Relaxed structures: HfSiC2

Films of HfSiC2 with (11-20) faces were cut to different thicknesses. Each has the bulk's composition, and bare surfaces. Indices refer to the conventional cell of the ordered crystal (R3m). The in-plane lattice was held at the bulk's, and all atoms relaxed.

The (11-20) surface of HfSiC2 (R3m), 6.6 Å film, relaxed in PBEsol (VASP):
16
Lattice="5.8753 -0.001 0 -1.8316 5.38 0 0 0 17.922" pbc="T T F"
Hf 2.902 2.06 6.342
C 0.952 5.336 6.46
C 4.832 2.759 6.81
Si -0.612 4.556 6.956
Si 0.076 2.02 8.131
C 1.874 2.635 8.061
Hf 2.131 4.75 8.126
C 0.168 0.091 8.159
Hf 3.046 2.06 9.795
C -0.747 2.781 9.763
Si -0.84 4.71 9.791
C 0.958 5.325 9.861
Si 0.304 1.866 10.966
C 5.748 0.069 11.112
C 1.867 2.646 11.462
Hf 1.986 4.75 11.58

The (11-20) surface of HfSiC2 (R3m), 8.2 Å film, relaxed in PBEsol (VASP):
20
Lattice="5.8753 -0.001 0 -1.8316 5.38 0 0 0 19.5627" pbc="T T F"
Hf 2.873 2.051 6.333
C 0.869 5.326 6.41
C 4.794 2.722 6.853
Si -0.655 4.528 6.975
Hf 2.137 4.756 8.025
C 1.871 2.641 8.058
C 0.166 0.089 8.229
Si 0.08 2.029 8.197
Hf 3.056 2.09 9.781
C -0.686 2.761 9.781
Si -0.749 4.722 9.781
C 1.06 5.35 9.781
C 0.166 0.089 11.333
Si 0.08 2.029 11.366
C 1.871 2.641 11.505
Hf 2.137 4.756 11.538
Si -0.655 4.528 12.588
C 4.794 2.722 12.71
Hf 2.873 2.051 13.23
C 0.869 5.326 13.152

The (11-20) surface of HfSiC2 (R3m), 9.8 Å film, relaxed in PBEsol (VASP):
24
Lattice="5.8753 -0.001 0 -1.8316 5.38 0 0 0 21.2033" pbc="T T F"
Hf 2.829 2.032 6.321
C 0.802 5.315 6.411
C 4.716 2.696 6.96
Si -0.702 4.509 7.026
C 1.805 2.644 8.011
Hf 2.126 4.749 7.993
C 0.15 0.073 8.29
Si 0.061 2.011 8.256
Hf 3.1 2.097 9.667
Si -0.704 4.735 9.839
C 1.108 5.361 9.772
C -0.663 2.778 9.855
C 0.252 0.088 11.348
Si 0.211 2.045 11.364
C 2.024 2.671 11.431
Hf 2.185 4.787 11.537
C -0.766 2.763 12.913
Si -0.854 4.701 12.948
Hf 3.042 2.059 13.21
C 0.89 5.334 13.192
C 5.632 0.006 14.244
Si 0.214 1.819 14.177
C 1.717 2.625 14.792
Hf 1.914 4.722 14.882

The (11-20) surface of HfSiC2 (R3m), 11.5 Å film, relaxed in PBEsol (VASP):
28
Lattice="5.8753 -0.001 0 -1.8316 5.38 0 0 0 22.844" pbc="T T F"
Hf 2.765 2.012 6.318
C 0.691 5.301 6.403
C 4.642 2.636 7.03
Si -0.768 4.461 7.069
Hf 2.088 4.756 7.943
C 1.749 2.655 7.996
Si 0.039 1.987 8.304
C 0.113 0.038 8.36
Hf 3.12 2.127 9.62
C 2.929 0.01 9.711
C -0.635 2.765 9.905
Si -0.683 4.728 9.883
C 0.323 0.111 11.422
Si 0.276 2.077 11.422
C 2.105 2.7 11.422
Hf 2.258 4.815 11.422
C -0.635 2.765 12.939
Si -0.683 4.728 12.961
C 2.929 0.01 13.133
Hf 3.12 2.127 13.224
C 0.113 0.038 14.484
Si 0.039 1.987 14.54
C 1.749 2.655 14.848
Hf 2.088 4.756 14.901
C 4.642 2.636 15.814
Si -0.768 4.461 15.775
C 0.691 5.301 16.441
Hf 2.765 2.012 16.526
